Crystal record: Zr3Sn3N8 (P-6)

This crystal was modelled from Ge3Si3N8 (P3; itself made from Si3N4 by substitution) by replacing Si by Sn, then replacing Ge by Zr.

Method
PBE: plane-wave DFT (our DFT code), gave the structure
HSE06: hybrid DFT (VASP), at the PBE geometry
PET-OMAD-S: machine-learned potential, relaxed for itself

Computing times, on virtual CPUs of a shared Intel Xeon (Granite Rapids) server
Method | k-points | One run
PBE (our DFT code) | 3×3×7 | 78 s on 1 CPU
HSE06 (VASP) | 2×2×4 | not given
PET-OMAD-S | n/a | under 1 s on 1 CPU
One run is the wall time to compute the 14-atom cell from scratch, at fixed geometry with those k-points, plus any analysis of its bands, orbitals and charges, which differs between methods.

Structure
The crystal is hexagonal (P-6). Its primitive cell in fractional coordinates:
a, b, c = 8.963, 8.963, 3.5 Å; α, β, γ = 90°, 90°, 120°
N 0.0162 0.3273 0.3256
N 0.682 0.0133 0.8256
N 0.6727 0.6889 0.3256
N 0.9867 0.6687 0.8256
N 0.3111 0.9838 0.3256
N 0.3313 0.318 0.8256
N 0.3333 0.6667 0.8256
N 0.6667 0.3333 0.3256
Sn 0.7517 0.1598 0.3256
Sn 0.8402 0.5918 0.3256
Sn 0.4082 0.2483 0.3256
Zr 0.5915 0.7481 0.8256
Zr 0.2519 0.8434 0.8256
Zr 0.1566 0.4085 0.8256

Properties
Property | Method and value
Band gap (eV) | PBE gives 1.06, HSE06 gives 2.24
Formation energy (eV/atom) | PBE gives −0.507, PET-OMAD-S gives −0.630
Volume per atom (Å³) | PBE gives 17.39, PET-OMAD-S gives 16.82
Bulk modulus (GPa) | PBE gives 106
Harmonic-mean electron mass (m_e) | PBE gives 0.343
Harmonic-mean hole mass (m_e) | PBE gives 1.19

In PBE the gap is direct; the valence edge is mainly N p; the conduction edge is mainly N s, Sn s and Zr s.

Stability
At 0 K, PBE finds no imaginary vibration at the zone centre, though PET-OMAD-S finds it unstable against strain.